Computed properties of InGaAlBAs3N (P1)

InGaAlBAs3N was modelled from Ga2AlBP4 (I-42m; itself made from GaP by substitution) by replacing 50% of the Ga by In in an ordered pattern, then replacing P by As, then replacing 25% of the As by N in an ordered pattern.

How was it computed?
PBEsol: plane-wave DFT (our DFT code), gave the structure
HSE06: hybrid DFT (VASP), at the PBEsol geometry
PET-MAD-S 1.6: machine-learned potential, relaxed for itself

Computing times, on virtual CPUs of a shared AMD EPYC server
Method | k-points | One run
PBEsol (our DFT code) | 6×6×6 | 2 min on 1 CPU
r2SCAN (our DFT code) | 6×6×6 | 85 s on 1 CPU
HSE06 (VASP) | 4×4×4 | not given
PET-MAD-S 1.6 | n/a | under 1 s on 1 CPU
One run is the wall time to compute the 8-atom cell from scratch, at fixed geometry with those k-points, plus any analysis of its bands, orbitals and charges, which differs between methods.

What does the calculation predict?
Method | Band gap (eV) | Formation energy (eV/atom) | Volume per atom (Å³) | Bulk modulus (GPa)
PBEsol | 0.42 | −0.160 | 17.93 | 93
HSE06 | 1.01 | n/a | n/a | n/a
PET-MAD-S 1.6 | n/a | −0.234 | 18.04 | 93

In PBEsol the gap is indirect; the valence edge is mainly As p.

What is known of its stability?
At 0 K, PBEsol finds no imaginary vibration at the zone centre. Its PBEsol energy of mixing from InGaAlBAs4 and InGaAlBN4 in the I-4 structure is +94 meV/atom.

Where are the atoms?
data_InGaAlBAs3N
_symmetry_space_group_name_H-M 'P1'
_symmetry_Int_Tables_number 1
_cell_length_a 5.283
_cell_length_b 5.304
_cell_length_c 6.252
_cell_angle_alpha 114.43
_cell_angle_beta 112.98
_cell_angle_gamma 91.04
loop_
_atom_site_label
_atom_site_fract_x
_atom_site_fract_y
_atom_site_fract_z
B1 0.9585 0.9636 0.0329
Al1 0.5541 0.5588 0.0228
N1 0.8647 0.8921 0.2055
As1 0.3393 0.3116 0.2189
As2 0.1029 0.6567 0.7865
As3 0.6909 0.1267 0.7905
In1 0.2136 0.7826 0.4754
Ga1 0.7759 0.2078 0.4676